Crystal record: Pt6CoSi7 (P4/mmm)

This crystal was modelled from Ru6CoSi7 (P4/mmm; itself made from RuSi by substitution) by replacing Ru by Pt.

The geometry is from PBEsol (420 eV cutoff) under symmetry constraints. Values from the hybrid HSE06, the machine-learned potential MACE-MPA-0 and r2SCAN follow a separate relaxation.

Computing times, on virtual CPUs of a shared AMD EPYC server
Method | k-points | One run
PBEsol | 11×11×2 | 56 s on 1 CPU
r2SCAN | 11×11×2 | 54 s on 1 CPU
HSE06 | 10×10×2 | 47 s on 8 CPUs
MACE-MPA-0 | n/a | under 1 s on 1 CPU
One run is the wall time to compute the 14-atom cell from scratch, at fixed geometry with those k-points, plus any analysis of its bands, orbitals and charges, which differs between methods.

A machine-learned potential finds that this structure, once disturbed, distorts and gains at least 301 meV per atom. PBEsol: This metal's shear constants change too much with the k-mesh or smearing to give. The properties listed below are for a state with no moment on Co. HSE06 tends to make a metal's bands too wide and its moments too large, so a GGA is often nearer to measurement. The density of states is a broadened average over interpolated bands, and can be 20% or more from the value at the Fermi level itself.

The crystal is tetragonal, P4/mmm (No. 123), with a = 2.953 Å, c = 21.849 Å. Its sites are Si 2h (1/2, 1/2, 0.3522), 2h (1/2, 1/2, 0.2048), 2h (1/2, 1/2, 0.0574), 1d (1/2, 1/2, 1/2); Co 1a (0, 0, 0); Pt 2g (0, 0, 0.4270), 2g (0, 0, 0.2785), 2g (0, 0, 0.1264).

At 0 K, MACE-MPA-0 finds it unstable, with imaginary vibration at the zone centre (down to 75i cm⁻¹).

Property | PBEsol | HSE06 | MACE-MPA-0 | r2SCAN
Formation energy (eV/atom) | −0.306 | −0.240 | −0.241 | −0.140
Volume per atom (Å³) | 13.61 | 13.65 | 13.73 | 13.71
Bulk modulus (GPa) | 205 | n/a | n/a | n/a
Density of states within 0.4 eV of E_F (states/eV per atom) | 0.43 | 0.28 | n/a | 0.38
Highest phonon at Γ (cm⁻¹) | 399 | 420 | 332 | 404

It has no band gap in PBEsol. It has none in HSE06 either.